MnZnSn (P4/nmm)

This crystal was modelled from MnAlGe (P4/nmm) by replacing Al by Zn, then replacing Ge by Sn.

Our DFT code relaxed the cell in r2SCAN, with our DFT code's soft PAW datasets, plane waves to 500 eV, Gaussian smearing of 0.1 eV. A copy was also relaxed with the hybrid HSE06 (our DFT code) and PBEsol (our DFT code).

Computing times, on virtual CPUs of a shared AMD EPYC server
Method | k-points | One run
r2SCAN (our DFT code) | 9×9×6 | 86 s on 1 CPU
PBEsol (our DFT code) | 9×9×6 | 50 s on 1 CPU
r2SCAN (our DFT code, second run) | 9×9×6 | 54 s on 1 CPU
r2SCAN-L (VASP) | 9×9×6 | not given
HSE06 (our DFT code) | 7×7×5 | 60 s on 6 CPUs
HISS (our DFT code) | 7×7×5 | 55 s on 8 CPUs
PBEsol+DMFT (w2dynamics) | 10×10×6 | not given
One run is the wall time to compute the 6-atom cell from scratch, at fixed geometry with those k-points, plus any analysis of its bands, orbitals and charges, which differs between methods. DMFT's k-points and times are for primitive cells, which can have fewer atoms, and one run covers its bands and all the iterations of its loop.

r2SCAN tends to overstate a metal's moments. The formation energy's elemental references include antiferromagnetic fcc Mn. HSE06 tends to make a metal's bands too wide and its moments too large, so a GGA is often nearer to measurement. Bulk MnZnSn was computed with parallel spins. At its relaxed geometry under PBEsol, the lower of two antiparallel starts ends about 35 meV per magnetic atom lower, so the moment, gap and stability given are not the ground state's. That test may not hold for r2SCAN, which finds much larger moments.

Formation energy (eV/atom): r2SCAN gives −0.045, HSE06 gives −0.030, PBEsol gives 0.016
Spin moment per atom (μB): r2SCAN gives 1.16, HSE06 gives 1.30, PBEsol gives 0.73
Volume per atom (Å³): r2SCAN gives 18.30, HSE06 gives 19.59, PBEsol gives 16.37
Bulk modulus (GPa): HSE06 gives 59, PBEsol gives 97

It has no band gap in r2SCAN. It has none in HSE06 or HISS either. Dynamical mean-field theory (PBEsol+DMFT in w2dynamics; U = 6 eV and J = 0.76 eV on Mn d) describes the paramagnet at 600 K. Such results depend on U and J. The paramagnet is a bad metal, in which d electrons of Mn scatter too strongly to form quasiparticles, so it has no mass enhancement. It has unscreened d moments of up to 3.1 μB.

At 0 K, r2SCAN finds no imaginary vibration at the zone centre.

The crystal is tetragonal (P4/nmm). Its primitive cell in extended XYZ format, in Å:
6
Lattice="4.1695 0 0 0 4.1695 0 0 0 6.3157" pbc="T T T"
Zn 2.085 0 1.712
Zn 0 2.085 4.603
Mn 0 0 0
Mn 2.085 2.085 0
Sn 2.085 0 4.412
Sn 0 2.085 1.903